Relaxed structures: Mg2Cd3Se3Te2

A uniaxial stress strained Mg2Cd3Se3Te2 along [0001]. Positive strain is tensile. Indices refer to the conventional cell of the ordered crystal (R3m). The atoms and the rest of the lattice relaxed, so that the only stress is the imposed one.

Mg2Cd3Se3Te2 (R3m), relaxed in rev-vdW-DF2 (VASP):
{"group": "R3m", "cell": {"a": 4.427, "c": 54.029}, "sites": [["Cd", "3a", 0, 0, 0.3944], ["Cd", "3a", 0, 0, 0.6021], ["Cd", "3a", 0, 0, 0.8009], ["Mg", "3a", 0, 0, 0.2053], ["Mg", "3a", 0, 0, 0.9976], ["Se", "3a", 0, 0, 0.0453], ["Se", "3a", 0, 0, 0.2529], ["Se", "3a", 0, 0, 0.6515], ["Te", "3a", 0, 0, 0.4468], ["Te", "3a", 0, 0, 0.8531]]}

Mg2Cd3Se3Te2 (R3m), -1.2% uniaxial strain along [0001], relaxed in HSE06 (our DFT code):
{"group": "R3m", "cell": {"a": 4.438, "c": 53.375}, "sites": [["Cd", "3a", 0, 0, 0.3942], ["Cd", "3a", 0, 0, 0.6018], ["Cd", "3a", 0, 0, 0.8006], ["Mg", "3a", 0, 0, 0.2052], ["Mg", "3a", 0, 0, 0.9976], ["Se", "3a", 0, 0, 0.0456], ["Se", "3a", 0, 0, 0.2532], ["Se", "3a", 0, 0, 0.6515], ["Te", "3a", 0, 0, 0.447], ["Te", "3a", 0, 0, 0.8533]]}

Mg2Cd3Se3Te2 (R3m), -1.2% uniaxial strain along [0001], relaxed in PBEsol (our DFT code):
{"group": "R3m", "cell": {"a": 4.406, "c": 52.903}, "sites": [["Cd", "3a", 0, 0, 0.1996], ["Cd", "3a", 0, 0, 0.3981], ["Cd", "3a", 0, 0, 0.6059], ["Mg", "3a", 0, 0, 0.0025], ["Mg", "3a", 0, 0, 0.7948], ["Se", "3a", 0, 0, 0.3484], ["Se", "3a", 0, 0, 0.7464], ["Se", "3a", 0, 0, 0.9541], ["Te", "3a", 0, 0, 0.1471], ["Te", "3a", 0, 0, 0.5531]]}

Mg2Cd3Se3Te2 (R3m), -1.2% uniaxial strain along [0001], relaxed in r2SCAN (our DFT code):
{"group": "R3m", "cell": {"a": 4.434, "c": 53.31}, "sites": [["Cd", "3a", 0, 0, 0.3941], ["Cd", "3a", 0, 0, 0.6019], ["Cd", "3a", 0, 0, 0.8006], ["Mg", "3a", 0, 0, 0.2052], ["Mg", "3a", 0, 0, 0.9975], ["Se", "3a", 0, 0, 0.0455], ["Se", "3a", 0, 0, 0.2533], ["Se", "3a", 0, 0, 0.6516], ["Te", "3a", 0, 0, 0.4469], ["Te", "3a", 0, 0, 0.8533]]}

Mg2Cd3Se3Te2 (R3m), -2.4% uniaxial strain along [0001], relaxed in HSE06 (our DFT code):
{"group": "R3m", "cell": {"a": 4.454, "c": 52.726}, "sites": [["Cd", "3a", 0, 0, 0.1996], ["Cd", "3a", 0, 0, 0.3984], ["Cd", "3a", 0, 0, 0.6061], ["Mg", "3a", 0, 0, 0.0027], ["Mg", "3a", 0, 0, 0.795], ["Se", "3a", 0, 0, 0.3482], ["Se", "3a", 0, 0, 0.7465], ["Se", "3a", 0, 0, 0.9542], ["Te", "3a", 0, 0, 0.1465], ["Te", "3a", 0, 0, 0.5528]]}

Mg2Cd3Se3Te2 (R3m), -2.4% uniaxial strain along [0001], relaxed in PBEsol (our DFT code):
{"group": "R3m", "cell": {"a": 4.422, "c": 52.26}, "sites": [["Cd", "3a", 0, 0, 0.3938], ["Cd", "3a", 0, 0, 0.6017], ["Cd", "3a", 0, 0, 0.8001], ["Mg", "3a", 0, 0, 0.2051], ["Mg", "3a", 0, 0, 0.9972], ["Se", "3a", 0, 0, 0.046], ["Se", "3a", 0, 0, 0.2538], ["Se", "3a", 0, 0, 0.6519], ["Te", "3a", 0, 0, 0.4471], ["Te", "3a", 0, 0, 0.8532]]}

Mg2Cd3Se3Te2 (R3m), -2.4% uniaxial strain along [0001], relaxed in r2SCAN (our DFT code):
{"group": "R3m", "cell": {"a": 4.45, "c": 52.662}, "sites": [["Cd", "3a", 0, 0, 0.3937], ["Cd", "3a", 0, 0, 0.6017], ["Cd", "3a", 0, 0, 0.8004], ["Mg", "3a", 0, 0, 0.2051], ["Mg", "3a", 0, 0, 0.9973], ["Se", "3a", 0, 0, 0.0457], ["Se", "3a", 0, 0, 0.2535], ["Se", "3a", 0, 0, 0.6519], ["Te", "3a", 0, 0, 0.4471], ["Te", "3a", 0, 0, 0.8536]]}

Mg2Cd3Se3Te2 (R3m), -3.6% uniaxial strain along [0001], relaxed in HSE06 (our DFT code):
{"group": "R3m", "cell": {"a": 4.47, "c": 52.078}, "sites": [["Cd", "3a", 0, 0, 0.1998], ["Cd", "3a", 0, 0, 0.3986], ["Cd", "3a", 0, 0, 0.6065], ["Mg", "3a", 0, 0, 0.0029], ["Mg", "3a", 0, 0, 0.7951], ["Se", "3a", 0, 0, 0.3479], ["Se", "3a", 0, 0, 0.7463], ["Se", "3a", 0, 0, 0.9541], ["Te", "3a", 0, 0, 0.1462], ["Te", "3a", 0, 0, 0.5527]]}

Mg2Cd3Se3Te2 (R3m), -3.6% uniaxial strain along [0001], relaxed in PBEsol (our DFT code):
{"group": "R3m", "cell": {"a": 4.439, "c": 51.618}, "sites": [["Cd", "3a", 0, 0, 0.3934], ["Cd", "3a", 0, 0, 0.6015], ["Cd", "3a", 0, 0, 0.7999], ["Mg", "3a", 0, 0, 0.2049], ["Mg", "3a", 0, 0, 0.9969], ["Se", "3a", 0, 0, 0.0462], ["Se", "3a", 0, 0, 0.2541], ["Se", "3a", 0, 0, 0.6523], ["Te", "3a", 0, 0, 0.4472], ["Te", "3a", 0, 0, 0.8535]]}

Mg2Cd3Se3Te2 (R3m), -3.6% uniaxial strain along [0001], relaxed in r2SCAN (our DFT code):
{"group": "R3m", "cell": {"a": 4.467, "c": 52.015}, "sites": [["Cd", "3a", 0, 0, 0.1998], ["Cd", "3a", 0, 0, 0.3985], ["Cd", "3a", 0, 0, 0.6066], ["Mg", "3a", 0, 0, 0.003], ["Mg", "3a", 0, 0, 0.795], ["Se", "3a", 0, 0, 0.3478], ["Se", "3a", 0, 0, 0.7462], ["Se", "3a", 0, 0, 0.9541], ["Te", "3a", 0, 0, 0.1461], ["Te", "3a", 0, 0, 0.5528]]}

Mg2Cd3Se3Te2 (R3m), -3.6% uniaxial strain along [0001], relaxed in rev-vdW-DF2 (VASP):
{"group": "R3m", "cell": {"a": 4.477, "c": 52.084}, "sites": [["Cd", "3a", 0, 0, 0.3934], ["Cd", "3a", 0, 0, 0.6016], ["Cd", "3a", 0, 0, 0.8002], ["Mg", "3a", 0, 0, 0.2048], ["Mg", "3a", 0, 0, 0.9968], ["Se", "3a", 0, 0, 0.0458], ["Se", "3a", 0, 0, 0.2537], ["Se", "3a", 0, 0, 0.6524], ["Te", "3a", 0, 0, 0.4473], ["Te", "3a", 0, 0, 0.854]]}

Mg2Cd3Se3Te2 (R3m), -3.6% uniaxial strain along [0001], other dimensions held, relaxed in HSE06 (our DFT code):
{"group": "R3m", "cell": {"a": 4.423, "c": 52.078}, "sites": [["Cd", "3a", 0, 0, 0.3936], ["Cd", "3a", 0, 0, 0.6016], ["Cd", "3a", 0, 0, 0.8004], ["Mg", "3a", 0, 0, 0.2051], ["Mg", "3a", 0, 0, 0.9971], ["Se", "3a", 0, 0, 0.0457], ["Se", "3a", 0, 0, 0.2537], ["Se", "3a", 0, 0, 0.652], ["Te", "3a", 0, 0, 0.4471], ["Te", "3a", 0, 0, 0.8537]]}

Mg2Cd3Se3Te2 (R3m), -3.6% uniaxial strain along [0001], other dimensions held, relaxed in PBEsol (our DFT code):
{"group": "R3m", "cell": {"a": 4.39, "c": 51.618}, "sites": [["Cd", "3a", 0, 0, 0.3934], ["Cd", "3a", 0, 0, 0.6017], ["Cd", "3a", 0, 0, 0.8001], ["Mg", "3a", 0, 0, 0.2051], ["Mg", "3a", 0, 0, 0.9969], ["Se", "3a", 0, 0, 0.0459], ["Se", "3a", 0, 0, 0.2541], ["Se", "3a", 0, 0, 0.6522], ["Te", "3a", 0, 0, 0.447], ["Te", "3a", 0, 0, 0.8534]]}

Mg2Cd3Se3Te2 (R3m), -3.6% uniaxial strain along [0001], other dimensions held, relaxed in r2SCAN (our DFT code):
{"group": "R3m", "cell": {"a": 4.419, "c": 52.015}, "sites": [["Cd", "3a", 0, 0, 0.3935], ["Cd", "3a", 0, 0, 0.6016], ["Cd", "3a", 0, 0, 0.8004], ["Mg", "3a", 0, 0, 0.2051], ["Mg", "3a", 0, 0, 0.997], ["Se", "3a", 0, 0, 0.0457], ["Se", "3a", 0, 0, 0.2537], ["Se", "3a", 0, 0, 0.6521], ["Te", "3a", 0, 0, 0.447], ["Te", "3a", 0, 0, 0.8538]]}
